Relaxed structures: Fe3Ga

A uniaxial stress strained Fe3Ga along [001]. Positive strain is tensile. The atoms and the rest of the lattice relaxed, so that the only stress is the imposed one.

Fe3Ga (Pm-3m), -1.5% uniaxial strain along [001], spin-polarized, relaxed in PBEsol (Quantum ESPRESSO):
{"group": "P4/mmm", "cell": {"a": 3.628, "c": 3.549}, "sites": [["Fe", "1c", 0.5, 0.5, 0], ["Fe", "2e", 0, 0.5, 0.5], ["Ga", "1a", 0, 0, 0]]}

Fe3Ga (Pm-3m), +1.5% uniaxial strain along [001], spin-polarized, relaxed in PBEsol (Quantum ESPRESSO):
{"group": "P4/mmm", "cell": {"a": 3.58, "c": 3.657}, "sites": [["Fe", "1c", 0.5, 0.5, 0], ["Fe", "2e", 0, 0.5, 0.5], ["Ga", "1a", 0, 0, 0]]}

Fe3Ga (Pm-3m), +3% uniaxial strain along [001], spin-polarized, relaxed in PBEsol (Quantum ESPRESSO):
{"group": "P4/mmm", "cell": {"a": 3.56, "c": 3.711}, "sites": [["Fe", "1c", 0.5, 0.5, 0], ["Fe", "2e", 0, 0.5, 0.5], ["Ga", "1a", 0, 0, 0]]}

Fe3Ga (Pm-3m), +3% uniaxial strain along [001], other dimensions held, spin-polarized, relaxed in PBEsol (Quantum ESPRESSO):
{"group": "P4/mmm", "cell": {"a": 3.603, "c": 3.711}, "sites": [["Fe", "1c", 0.5, 0.5, 0], ["Fe", "2e", 0, 0.5, 0.5], ["Ga", "1a", 0, 0, 0]]}
